Relaxed structures: Ba4Pt

In Ba4Pt, every Pt atom was replaced by Cu, Ag or Au. Each began in the structure of Ba4Pt, and the atoms and the lattice relaxed within its symmetry.

Ba4Pt (Pm-3m), relaxed in SG4 (VASP):
{"group": "Pm-3m", "cell": {"a": 6.249}, "sites": [["Ba", "1a", 0, 0, 0], ["Ba", "3c", 0, 0.5, 0.5], ["Pt", "1b", 0.5, 0.5, 0.5]]}

Ba4Pt (Pm-3m), relaxed in WC (Quantum ESPRESSO):
{"group": "Pm-3m", "cell": {"a": 6.247}, "sites": [["Ba", "1a", 0, 0, 0], ["Ba", "3c", 0, 0.5, 0.5], ["Pt", "1b", 0.5, 0.5, 0.5]]}

Ba4Pt (Pm-3m), relaxed in r2SCAN+D3(BJ)-ATM (our DFT code):
{"group": "Pm-3m", "cell": {"a": 6.338}, "sites": [["Ba", "1a", 0, 0, 0], ["Ba", "3c", 0, 0.5, 0.5], ["Pt", "1b", 0.5, 0.5, 0.5]]}

Ba4Pt (Pm-3m), relaxed in vdW-DF-C09 (SIESTA):
{"group": "Pm-3m", "cell": {"a": 6.11}, "sites": [["Ba", "1a", 0, 0, 0], ["Ba", "3c", 0, 0.5, 0.5], ["Pt", "1b", 0.5, 0.5, 0.5]]}

Ba4Cu (Pm-3m), relaxed in PBEsol (our DFT code):
{"group": "Pm-3m", "cell": {"a": 6.332}, "sites": [["Ba", "1a", 0, 0, 0], ["Ba", "3c", 0, 0.5, 0.5], ["Cu", "1b", 0.5, 0.5, 0.5]]}

Ba4Cu (Pm-3m), relaxed in SG4 (VASP):
{"group": "Pm-3m", "cell": {"a": 6.375}, "sites": [["Ba", "1a", 0, 0, 0], ["Ba", "3c", 0, 0.5, 0.5], ["Cu", "1b", 0.5, 0.5, 0.5]]}

Ba4Cu (Pm-3m), relaxed in WC (Quantum ESPRESSO):
{"group": "Pm-3m", "cell": {"a": 6.319}, "sites": [["Ba", "1a", 0, 0, 0], ["Ba", "3c", 0, 0.5, 0.5], ["Cu", "1b", 0.5, 0.5, 0.5]]}

Ba4Cu (Pm-3m), relaxed in r2SCAN+D3(BJ)-ATM (our DFT code):
{"group": "Pm-3m", "cell": {"a": 6.477}, "sites": [["Ba", "1a", 0, 0, 0], ["Ba", "3c", 0, 0.5, 0.5], ["Cu", "1b", 0.5, 0.5, 0.5]]}

Ba4Cu (Pm-3m), relaxed in HSE06 (our DFT code):
{"group": "Pm-3m", "cell": {"a": 6.594}, "sites": [["Ba", "1a", 0, 0, 0], ["Ba", "3c", 0, 0.5, 0.5], ["Cu", "1b", 0.5, 0.5, 0.5]]}

Ba4Cu (Pm-3m), relaxed in vdW-DF-C09 (SIESTA):
{"group": "Pm-3m", "cell": {"a": 6.124}, "sites": [["Ba", "1a", 0, 0, 0], ["Ba", "3c", 0, 0.5, 0.5], ["Cu", "1b", 0.5, 0.5, 0.5]]}

Ba4Ag (Pm-3m), relaxed in PBEsol (our DFT code):
{"group": "Pm-3m", "cell": {"a": 6.486}, "sites": [["Ag", "1b", 0.5, 0.5, 0.5], ["Ba", "1a", 0, 0, 0], ["Ba", "3c", 0, 0.5, 0.5]]}

Ba4Ag (Pm-3m), relaxed in SG4 (VASP):
{"group": "Pm-3m", "cell": {"a": 6.523}, "sites": [["Ag", "1b", 0.5, 0.5, 0.5], ["Ba", "1a", 0, 0, 0], ["Ba", "3c", 0, 0.5, 0.5]]}

Ba4Ag (Pm-3m), relaxed in WC (Quantum ESPRESSO):
{"group": "Pm-3m", "cell": {"a": 6.486}, "sites": [["Ag", "1b", 0.5, 0.5, 0.5], ["Ba", "1a", 0, 0, 0], ["Ba", "3c", 0, 0.5, 0.5]]}

Ba4Ag (Pm-3m), relaxed in r2SCAN+D3(BJ)-ATM (our DFT code):
{"group": "Pm-3m", "cell": {"a": 6.62}, "sites": [["Ag", "1b", 0.5, 0.5, 0.5], ["Ba", "1a", 0, 0, 0], ["Ba", "3c", 0, 0.5, 0.5]]}

Ba4Ag (Pm-3m), relaxed in HSE06 (our DFT code):
{"group": "Pm-3m", "cell": {"a": 6.717}, "sites": [["Ag", "1b", 0.5, 0.5, 0.5], ["Ba", "1a", 0, 0, 0], ["Ba", "3c", 0, 0.5, 0.5]]}

Ba4Ag (Pm-3m), relaxed in vdW-DF-C09 (SIESTA):
{"group": "Pm-3m", "cell": {"a": 6.285}, "sites": [["Ag", "1b", 0.5, 0.5, 0.5], ["Ba", "1a", 0, 0, 0], ["Ba", "3c", 0, 0.5, 0.5]]}

Ba4Au (Pm-3m), relaxed in PBEsol (our DFT code):
{"group": "Pm-3m", "cell": {"a": 6.408}, "sites": [["Au", "1b", 0.5, 0.5, 0.5], ["Ba", "1a", 0, 0, 0], ["Ba", "3c", 0, 0.5, 0.5]]}

Ba4Au (Pm-3m), relaxed in SG4 (VASP):
{"group": "Pm-3m", "cell": {"a": 6.432}, "sites": [["Au", "1b", 0.5, 0.5, 0.5], ["Ba", "1a", 0, 0, 0], ["Ba", "3c", 0, 0.5, 0.5]]}

Ba4Au (Pm-3m), relaxed in WC (Quantum ESPRESSO):
{"group": "Pm-3m", "cell": {"a": 6.417}, "sites": [["Au", "1b", 0.5, 0.5, 0.5], ["Ba", "1a", 0, 0, 0], ["Ba", "3c", 0, 0.5, 0.5]]}

Ba4Au (Pm-3m), relaxed in r2SCAN+D3(BJ)-ATM (our DFT code):
{"group": "Pm-3m", "cell": {"a": 6.528}, "sites": [["Au", "1b", 0.5, 0.5, 0.5], ["Ba", "1a", 0, 0, 0], ["Ba", "3c", 0, 0.5, 0.5]]}

Ba4Au (Pm-3m), relaxed in HSE06 (our DFT code):
{"group": "Pm-3m", "cell": {"a": 6.61}, "sites": [["Au", "1b", 0.5, 0.5, 0.5], ["Ba", "1a", 0, 0, 0], ["Ba", "3c", 0, 0.5, 0.5]]}

Ba4Au (Pm-3m), relaxed in vdW-DF-C09 (SIESTA):
{"group": "Pm-3m", "cell": {"a": 6.261}, "sites": [["Au", "1b", 0.5, 0.5, 0.5], ["Ba", "1a", 0, 0, 0], ["Ba", "3c", 0, 0.5, 0.5]]}

Ba4Cu (Pm-3m), held on the lattice of Ba4Pt, relaxed in r2SCAN (our DFT code):
{"group": "Pm-3m", "cell": {"a": 6.376}, "sites": [["Ba", "1a", 0, 0, 0], ["Ba", "3c", 0, 0.5, 0.5], ["Cu", "1b", 0.5, 0.5, 0.5]]}

Ba4Cu (Pm-3m), held on the lattice of Ba4Pt, relaxed in PBEsol (our DFT code):
{"group": "Pm-3m", "cell": {"a": 6.232}, "sites": [["Ba", "1a", 0, 0, 0], ["Ba", "3c", 0, 0.5, 0.5], ["Cu", "1b", 0.5, 0.5, 0.5]]}

Ba4Cu (Pm-3m), held on the lattice of Ba4Pt, relaxed in SG4 (VASP):
{"group": "Pm-3m", "cell": {"a": 6.249}, "sites": [["Ba", "1a", 0, 0, 0], ["Ba", "3c", 0, 0.5, 0.5], ["Cu", "1b", 0.5, 0.5, 0.5]]}

Ba4Cu (Pm-3m), held on the lattice of Ba4Pt, relaxed in WC (Quantum ESPRESSO):
{"group": "Pm-3m", "cell": {"a": 6.247}, "sites": [["Ba", "1a", 0, 0, 0], ["Ba", "3c", 0, 0.5, 0.5], ["Cu", "1b", 0.5, 0.5, 0.5]]}

Ba4Cu (Pm-3m), held on the lattice of Ba4Pt, relaxed in r2SCAN+D3(BJ)-ATM (our DFT code):
{"group": "Pm-3m", "cell": {"a": 6.338}, "sites": [["Ba", "1a", 0, 0, 0], ["Ba", "3c", 0, 0.5, 0.5], ["Cu", "1b", 0.5, 0.5, 0.5]]}

Ba4Cu (Pm-3m), held on the lattice of Ba4Pt, relaxed in HSE06 (our DFT code):
{"group": "Pm-3m", "cell": {"a": 6.407}, "sites": [["Ba", "1a", 0, 0, 0], ["Ba", "3c", 0, 0.5, 0.5], ["Cu", "1b", 0.5, 0.5, 0.5]]}

Ba4Cu (Pm-3m), held on the lattice of Ba4Pt, relaxed in vdW-DF-C09 (SIESTA):
{"group": "Pm-3m", "cell": {"a": 6.11}, "sites": [["Ba", "1a", 0, 0, 0], ["Ba", "3c", 0, 0.5, 0.5], ["Cu", "1b", 0.5, 0.5, 0.5]]}
